Relaxed structures: Fe2SSe

In Fe2SSe, one S atom in 8 was replaced by Cl or Br. All runs used one cell of 32 atoms, in which the atoms and the lattice relaxed.

Fe2SSe (P4mm), relaxed in r2SCAN+rVV10 (doubtful):
{"group": "P4mm", "cell": {"a": 3.599, "c": 5.222}, "sites": [["Fe", "2c", 0, 0.5, 0.0017], ["S", "1a", 0, 0, 0.2209], ["Se", "1b", 0.5, 0.5, 0.7315]]}

Cl substituting for S in Fe2SSe (P4mm), 1 in 8, relaxed in r2SCAN+rVV10 (doubtful):
{"group": "I4mm", "cell": {"a": 10.184, "c": 10.425}, "sites": [["Cl", "2a", 0, 0, 0.5119], ["Fe", "8c", 0.125, 0.125, 0.1258], ["Fe", "8c", 0.1256, 0.1256, 0.6248], ["Fe", "16e", 0.1253, 0.3747, 0.1261], ["S", "2a", 0, 0, 0.0159], ["S", "4b", 0, 0.5, 0.0167], ["S", "8c", 0.2494, 0.2494, 0.0153], ["Se", "8d", 0, 0.2498, 0.7604], ["Se", "8d", 0, 0.2498, 0.2611]]}

Cl substituting for S in Fe2SSe (P4mm), 1 in 8, relaxed in rVV10 (doubtful):
{"group": "I4mm", "cell": {"a": 10.362, "c": 10.481}, "sites": [["Cl", "2a", 0, 0, 0.2584], ["Fe", "8c", 0.1249, 0.1249, 0.8762], ["Fe", "8c", 0.1258, 0.1258, 0.3744], ["Fe", "16e", 0.1252, 0.3747, 0.8761], ["S", "2a", 0, 0, 0.7643], ["S", "4b", 0, 0.5, 0.2648], ["S", "8c", 0.2491, 0.2491, 0.7634], ["Se", "8d", 0, 0.2496, 0.5124], ["Se", "8d", 0, 0.2501, 0.0134]]}

Br substituting for S in Fe2SSe (P4mm), 1 in 8, spin-polarized, relaxed in r2SCAN+rVV10 (doubtful):
{"group": "I4mm", "cell": {"a": 10.815, "c": 11.084}, "sites": [["Br", "2a", 0, 0, 0.5095], ["Fe", "8c", 0.1307, 0.1307, 0.1193], ["Fe", "8c", 0.1438, 0.1438, 0.6407], ["Fe", "16e", 0.1232, 0.3604, 0.1273], ["S", "2a", 0, 0, 0.0057], ["S", "4b", 0, 0.5, 0.0158], ["S", "8c", 0.25, 0.25, 0.9915], ["Se", "8d", 0, 0.2389, 0.2707], ["Se", "8d", 0, 0.2598, 0.7666]]}

Br substituting for S in Fe2SSe (P4mm), 1 in 8, spin-polarized, relaxed in rVV10 (doubtful):
{"group": "I4mm", "cell": {"a": 10.343, "c": 10.867}, "sites": [["Br", "2a", 0, 0, 0.5362], ["Fe", "8c", 0.1233, 0.1233, 0.3702], ["Fe", "8c", 0.1256, 0.1256, 0.8792], ["Fe", "16e", 0.1252, 0.3742, 0.376], ["S", "2a", 0, 0, 0.9865], ["S", "4b", 0, 0.5, 0.4846], ["S", "8c", 0.2496, 0.2496, 0.4875], ["Se", "8d", 0, 0.2493, 0.745], ["Se", "8d", 0, 0.2573, 0.2346]]}
